Relaxed structures: V2Ru3Fe3

In V2Ru3Fe3, one V atom in 8 (14-fold site) was replaced by Ti, Cr or W. All runs used one cell of 32 atoms, in which the atoms and the lattice relaxed.

V2Ru3Fe3 (R3m), spin-polarized, relaxed in PBEsol:
{"group": "R3m", "cell": {"a": 4.136, "c": 20.279}, "sites": [["Fe", "3a", 0, 0, 0.2491], ["Fe", "3a", 0, 0, 0.755], ["Fe", "3a", 0, 0, 0.877], ["Ru", "3a", 0, 0, 0.1266], ["Ru", "3a", 0, 0, 0.3762], ["Ru", "3a", 0, 0, 0.6268], ["V", "3a", 0, 0, 0.5033], ["V", "3a", 0, 0, 0.9995]]}

Ti substituting for V (14-fold site) in V2Ru3Fe3 (R3m), 1 in 8, spin-polarized, relaxed in PBEsol:
{"group": "R3m", "cell": {"a": 8.289, "c": 20.305}, "sites": [["Fe", "3a", 0, 0, 0.2492], ["Fe", "3a", 0, 0, 0.7548], ["Fe", "3a", 0, 0, 0.8771], ["Fe", "9b", 0.0003, 0.5002, 0.7549], ["Fe", "9b", 0.0042, 0.5021, 0.8774], ["Fe", "9b", 0.1669, 0.3339, 0.5826], ["Ru", "3a", 0, 0, 0.1265], ["Ru", "3a", 0, 0, 0.3751], ["Ru", "3a", 0, 0, 0.6281], ["Ru", "9b", 0.0005, 0.5003, 0.6269], ["Ru", "9b", 0.1669, 0.3337, 0.7095], ["Ru", "9b", 0.1682, 0.3364, 0.4596], ["Ti", "3a", 0, 0, 0.5031], ["V", "3a", 0, 0, 0.9996], ["V", "9b", 0.0005, 0.5002, 0.9994], ["V", "9b", 0.167, 0.3339, 0.8366]]}

Cr substituting for V (14-fold site) in V2Ru3Fe3 (R3m), 1 in 8, spin-polarized, relaxed in PBEsol (doubtful):
{"group": "R3m", "cell": {"a": 8.26, "c": 20.261}, "sites": [["Cr", "3a", 0, 0, 0.5039], ["Fe", "3a", 0, 0, 0.249], ["Fe", "3a", 0, 0, 0.7551], ["Fe", "3a", 0, 0, 0.8771], ["Fe", "9b", 0.0027, 0.5013, 0.2485], ["Fe", "9b", 0.1668, 0.3337, 0.2103], ["Fe", "9b", 0.1677, 0.3354, 0.0891], ["Ru", "3a", 0, 0, 0.1264], ["Ru", "3a", 0, 0, 0.3762], ["Ru", "3a", 0, 0, 0.6272], ["Ru", "9b", 0.0001, 0.5, 0.6269], ["Ru", "9b", 0.167, 0.3339, 0.4596], ["Ru", "9b", 0.167, 0.3339, 0.7094], ["V", "3a", 0, 0, 0.9992], ["V", "9b", 0.1667, 0.3334, 0.8367], ["V", "9b", 0.1668, 0.3337, 0.3328]]}

W substituting for V (14-fold site) in V2Ru3Fe3 (R3m), 1 in 8, spin-polarized, relaxed in PBEsol:
{"group": "R3m", "cell": {"a": 8.294, "c": 20.347}, "sites": [["Fe", "3a", 0, 0, 0.2553], ["Fe", "3a", 0, 0, 0.377], ["Fe", "3a", 0, 0, 0.7487], ["Fe", "9b", 0.0006, 0.5003, 0.255], ["Fe", "9b", 0.0028, 0.5014, 0.3773], ["Fe", "9b", 0.167, 0.334, 0.0825], ["Ru", "3a", 0, 0, 0.1289], ["Ru", "3a", 0, 0, 0.6265], ["Ru", "3a", 0, 0, 0.875], ["Ru", "9b", 0.1667, 0.3334, 0.2094], ["Ru", "9b", 0.1667, 0.3334, 0.4601], ["Ru", "9b", 0.1685, 0.337, 0.9593], ["V", "3a", 0, 0, 0.4997], ["V", "9b", 0.0005, 0.5002, 0.4995], ["V", "9b", 0.1668, 0.3336, 0.3366], ["W", "3a", 0, 0, 0.0038]]}
